Relaxed structures: CuP2

One point defect at a time was put into CuP2: P vacancy (4-fold site); P vacancy (5-fold site); Cu vacancy. The perfect cell has 24 atoms. Its lattice was held, and the atoms relaxed.

A neutral P vacancy (4-fold site) in CuP2 (P21/c), 24-atom cell, relaxed in PBEsol (VASP):
23
Lattice="-2.8786 0 6.8574 5.7421 4.7642 -0.0047 -5.7421 4.7642 0.0047" pbc="T T T"
P 2.381 2.899 0.141
P -3.722 2.925 0.544
Cu 4.782 5.125 0.596
Cu -0.807 4.48 0.752
P 0.941 1.505 1.254
P 0.756 6.064 1.393
P 3.524 3.744 1.868
P -2.392 3.7 2.12
Cu -0.367 2.592 2.823
P 2.219 5.248 2.848
P -3.584 5.416 2.877
Cu -0.523 7.352 2.92
Cu -2.549 2.218 3.929
P 0.75 4.141 4.05
P -5.208 4.359 3.974
Cu -2.595 6.748 4.404
P -0.509 5.854 4.733
P -0.724 1.144 4.858
P -3.758 3.497 5.446
P -3.82 8.147 5.73
Cu -7.592 4.536 6.22
Cu -1.795 4.646 6.178
P 0.767 6.656 6.312

A neutral P vacancy (5-fold site) in CuP2 (P21/c), 24-atom cell, relaxed in PBEsol (VASP):
23
Lattice="-2.8786 0 6.8574 5.7421 4.7642 -0.0047 -5.7421 4.7642 0.0047" pbc="T T T"
P -3.702 2.995 0.461
P 2.295 3.121 0.528
Cu -0.992 4.983 0.476
Cu 3.752 4.771 1.2
P 0.969 1.515 1.304
P 0.758 6.193 1.381
P -2.261 3.746 1.978
Cu -0.36 2.576 2.811
P 2.29 5.518 2.79
P -3.545 5.302 2.856
Cu -0.383 7.209 3.033
P 0.89 4.167 3.836
P -5.222 4.247 3.93
Cu -2.483 2.414 4.028
Cu -2.468 6.459 4.382
P -0.635 1.147 4.779
P -0.433 5.68 4.78
P -3.523 8.16 5.398
P -3.849 3.445 5.522
Cu -1.835 4.362 5.988
P -4.935 6.662 6.27
Cu -7.708 4.774 6.4
P 0.761 6.491 6.436

A neutral Cu vacancy in CuP2 (P21/c), 24-atom cell, relaxed in PBEsol (VASP):
23
Lattice="-2.8786 0 6.8574 5.7421 4.7642 -0.0047 -5.7421 4.7642 0.0047" pbc="T T T"
P 2.093 2.955 0.49
P -3.6 2.978 0.581
Cu 4.681 4.94 0.565
P 0.849 1.328 1.345
P 0.818 6.114 1.307
P -2.246 3.674 2.126
P 3.436 3.708 2.059
Cu -0.385 7.326 2.826
Cu -0.358 2.548 2.862
P -3.504 5.308 2.87
P 2.173 5.332 2.86
Cu -2.495 2.169 3.98
P -5.068 4.196 3.96
P 0.644 4.215 3.98
Cu -2.508 6.983 3.996
P -6.304 5.83 4.796
P -0.638 5.823 4.81
P -3.677 3.403 5.453
P -3.724 8.2 5.515
Cu -7.547 4.596 6.289
P 0.772 6.61 6.317
Cu -1.958 4.642 6.364
P -4.927 6.534 6.373
